In3NPAs (P3m1)

The starting structure is that of InP (F-43m), with 1/3 of the P replaced by N and 1/3 of the P replaced by As in one ordered arrangement.

We optimised the atoms and lattice with plane-wave PBE in Quantum ESPRESSO, keeping the symmetry. For comparison we relaxed it with the machine-learned potential MACE-MPA-0.

Computing times, on virtual CPUs of a shared server
Method | k-points | One run
PBE (Quantum ESPRESSO) | 11×11×4 | 1.8 min on 6 CPUs
MACE-MPA-0 | n/a | under 1 s on 1 CPU
One run is the wall time to compute the 6-atom cell from scratch, at fixed geometry with those k-points, plus any analysis of its bands, orbitals and charges, which differs between methods.

The density of states is a broadened average over interpolated bands, and can be 20% or more from the value at the Fermi level itself. The formation energy's elemental references include orthorhombic P.

Trigonal, P3m1 (No. 156), with a = 4.042 Å, c = 10.061 Å
N 1c (2/3, 1/3, 0.4129)
P 1b (1/3, 2/3, 0.1009)
As 1a (0, 0, 0.7426)
In 1a (0, 0, 0.0064), 1c (2/3, 1/3, 0.6290), 1b (1/3, 2/3, 0.3581)

Property | PBE | MACE-MPA-0
Formation energy (eV/atom) | 0.044 | 0.006
Volume per atom (Å³) | 23.72 | 23.62
Bulk modulus (GPa) | n/a | 71
Density of states at E_F (states/eV per atom) | 0.13 | n/a

It has no band gap in PBE.

At 0 K, MACE-MPA-0 finds no imaginary vibration in a supercell of 24 atoms. In PBE it is unstable against its elements.